Relaxed structures: MnNi3Al4

The amount of Ge in MnNi3Al4 was varied, by putting it in place of one Al atom (8-fold site) in cells of 32, 16 and 8 atoms. In each cell the atoms and the lattice relaxed.

MnNi3Al4 (P4/mmm), spin-polarized, relaxed in r2SCAN (VASP) (doubtful):
{"group": "P4/mmm", "cell": {"a": 2.828, "c": 12.22}, "sites": [["Al", "2h", 0.5, 0.5, 0.1418], ["Al", "2h", 0.5, 0.5, 0.3809], ["Mn", "1a", 0, 0, 0], ["Ni", "1b", 0, 0, 0.5], ["Ni", "2g", 0, 0, 0.262]]}

Ge substituting for Al (8-fold site) in MnNi3Al4 (P4/mmm), 6.25% Ge, spin-polarized, relaxed in PBEsol (VASP):
{"group": "I4mm", "cell": {"a": 5.64, "c": 24.041}, "sites": [["Al", "2a", 0, 0, 0.061], ["Al", "2a", 0, 0, 0.1822], ["Al", "2a", 0, 0, 0.3172], ["Al", "2a", 0, 0, 0.4375], ["Al", "2a", 0, 0, 0.6851], ["Al", "2a", 0, 0, 0.8163], ["Al", "2a", 0, 0, 0.9399], ["Al", "4b", 0, 0.5, 0.0609], ["Al", "4b", 0, 0.5, 0.1833], ["Al", "4b", 0, 0.5, 0.3168], ["Al", "4b", 0, 0.5, 0.4391], ["Ge", "2a", 0, 0, 0.5608], ["Mn", "8c", 0.2482, 0.2482, 0.25], ["Ni", "8c", 0.2474, 0.2474, 0.6217], ["Ni", "8c", 0.2478, 0.2478, 0.5004], ["Ni", "8c", 0.2487, 0.2487, 0.8778]]}

Ge substituting for Al (8-fold site) in MnNi3Al4 (P4/mmm), 12.5% Ge, spin-polarized, relaxed in PBEsol (VASP):
16
Lattice="-2.8162 2.8162 0 -2.8162 -2.8162 0 2.8162 0 12.0794" pbc="T T T"
Mn -2.816 0 0.005
Mn 0 0 0.005
Al -1.408 -1.408 1.62
Al -1.408 1.408 1.624
Ni -2.816 0 3.091
Ni 0 0 3.091
Al -1.408 -1.408 4.547
Al -1.408 1.408 4.564
Ni -2.816 0 6.053
Ni 0 0 6.053
Ge -1.408 -1.408 7.507
Al -1.408 1.408 7.509
Ni -2.816 0 8.97
Ni 0 0 8.97
Al -1.408 -1.408 10.483
Al -1.408 1.408 10.465

Ge substituting for Al (8-fold site) in MnNi3Al4 (P4/mmm), 25% Ge, spin-polarized, relaxed in PBEsol (VASP):
8
Lattice="2.8527 0 0 0 2.8527 0 0 0 11.8815" pbc="T T T"
Mn 0 0 0.007
Al 1.426 1.426 1.591
Ni 0 0 3.035
Al 1.426 1.426 4.461
Ni 0 0 5.937
Ge 1.426 1.426 7.386
Ni 0 0 8.844
Al 1.426 1.426 10.324

Ge substituting for Al (8-fold site) in MnNi3Al4 (P4/mmm), 25% Ge, spin-polarized, relaxed in r2SCAN (VASP) (doubtful):
8
Lattice="2.8651 0 0 0 2.8651 0 0 0 12.0855" pbc="T T T"
Mn 0 0 0.01
Al 1.433 1.433 1.715
Ni 0 0 3.162
Al 1.433 1.433 4.573
Ni 0 0 6.049
Ge 1.433 1.433 7.477
Ni 0 0 8.908
Al 1.433 1.433 10.405
